Crystal record: In2Al5P3Sb4 (R3m)

The starting structure is that of AlSb (F-43m), with 3/7 of the Sb replaced by P and 2/7 of the Al replaced by In in one ordered arrangement.

Structure relaxed by r2SCAN in our DFT code. Relaxed separately: PBEsol (our DFT code), the machine-learned potential MACE-MPA-0 and SG4 (VASP).

Computing times, on virtual CPUs of a shared AMD EPYC server
Method | k-points | One run
r2SCAN (our DFT code) | 6×6×6 | 2.6 min on 1 CPU
r2SCAN (VASP) | 6×6×6 | not given
PBEsol (our DFT code) | 6×6×6 | 58 s on 4 CPUs
SG4 (VASP) | 6×6×6 | not given
r2SCAN+D3(BJ) (our DFT code) | 6×6×6 | 1.8 min on 1 CPU
HSE06 (our DFT code) | 3×3×3 | 78 s on 2 CPUs
MACE-MPA-0 | n/a | under 1 s on 1 CPU
One run is the wall time to compute the 14-atom cell from scratch, at fixed geometry with those k-points, plus any analysis of its bands, orbitals and charges, which differs between methods. Semilocal runs correct the energies, forces and stresses of HSE06 (our DFT code) for a coarse k-mesh, and a single run's time leaves them out.

The formation energy's elemental references include orthorhombic P. The hardness isn't simulated, but is estimated as 0.151 times the shear modulus, by Teter's empirical rule. In tests on known covalent crystals, that was typically within 20% of the measured hardness, and at times 50% off. It leaves out the hardening of real samples by alloying, dopants and other defects. SG4 is a GGA for solids, built on the semiclassical atom's expansion to fourth order.

The crystal is trigonal (R3m). Its primitive cell in extended XYZ format, in Å:
14
Lattice="-4.2334 0 0 -2.1167 -3.6662 0 2.1167 1.2221 24.3046" pbc="T T T"
Al -4.233 -2.444 24.179
Al -4.233 -2.444 13.782
Al 0 0 10.75
Al -2.117 -1.222 7.121
Al -4.233 -2.444 3.5
P 0 0 23.54
P -4.233 -2.444 16.142
P 0 0 13.127
In 0 0 20.98
In -2.117 -1.222 16.972
Sb -2.117 -1.222 19.781
Sb -2.117 -1.222 9.781
Sb -4.233 -2.444 6.162
Sb 0 0 2.542

Formation energy (eV/atom): r2SCAN gives −0.324, PBEsol gives −0.173, MACE-MPA-0 gives −0.219, SG4 gives −0.096
Bulk modulus (GPa): PBEsol gives 59, MACE-MPA-0 gives 61
Vickers hardness estimate (GPa): PBEsol gives 4.3, MACE-MPA-0 gives 3.7
Shear modulus (GPa): PBEsol gives 29, MACE-MPA-0 gives 24

At 0 K, PBEsol finds no imaginary vibration at the zone centre.